Relaxed structures: HfSnGe2O8

A uniaxial stress strained HfSnGe2O8 along [001]. Positive strain is tensile. The atoms and the rest of the lattice relaxed, so that the only stress is the imposed one.

HfSnGe2O8 (I-4), -1.6% uniaxial strain along [001], relaxed in PBEsol (VASP):
{"group": "I-4", "cell": {"a": 4.852, "c": 10.417}, "sites": [["Ge", "2a", 0, 0, 0], ["Ge", "2c", 0, 0.5, 0.25], ["Hf", "2b", 0, 0, 0.5], ["O", "8g", 0.1751, 0.77, 0.3338], ["O", "8g", 0.1794, 0.2665, 0.9175], ["Sn", "2d", 0, 0.5, 0.75]]}

HfSnGe2O8 (I-4), -0.8% uniaxial strain along [001], relaxed in PBEsol (VASP):
{"group": "I-4", "cell": {"a": 4.843, "c": 10.501}, "sites": [["Ge", "2a", 0, 0, 0], ["Ge", "2c", 0, 0.5, 0.25], ["Hf", "2b", 0, 0, 0.5], ["O", "8g", 0.1756, 0.7702, 0.3334], ["O", "8g", 0.1803, 0.2662, 0.9179], ["Sn", "2d", 0, 0.5, 0.75]]}

HfSnGe2O8 (I-4), +0.8% uniaxial strain along [001], relaxed in PBEsol (VASP):
{"group": "I-4", "cell": {"a": 4.825, "c": 10.671}, "sites": [["Ge", "2a", 0, 0, 0], ["Ge", "2c", 0, 0.5, 0.25], ["Hf", "2b", 0, 0, 0.5], ["O", "8g", 0.1767, 0.7706, 0.3326], ["O", "8g", 0.182, 0.2656, 0.9188], ["Sn", "2d", 0, 0.5, 0.75]]}

HfSnGe2O8 (I-4), +1.6% uniaxial strain along [001], relaxed in PBEsol (VASP):
{"group": "I-4", "cell": {"a": 4.816, "c": 10.755}, "sites": [["Ge", "2a", 0, 0, 0], ["Ge", "2c", 0, 0.5, 0.25], ["Hf", "2b", 0, 0, 0.5], ["O", "8g", 0.1772, 0.7707, 0.3322], ["O", "8g", 0.1829, 0.2653, 0.9192], ["Sn", "2d", 0, 0.5, 0.75]]}

HfSnGe2O8 (I-4), +1.6% uniaxial strain along [001], other dimensions held, relaxed in PBEsol (VASP):
{"group": "I-4", "cell": {"a": 4.834, "c": 10.755}, "sites": [["Ge", "2a", 0, 0, 0], ["Ge", "2c", 0, 0.5, 0.25], ["Hf", "2b", 0, 0, 0.5], ["O", "8g", 0.1768, 0.7708, 0.3321], ["O", "8g", 0.1826, 0.2655, 0.9195], ["Sn", "2d", 0, 0.5, 0.75]]}
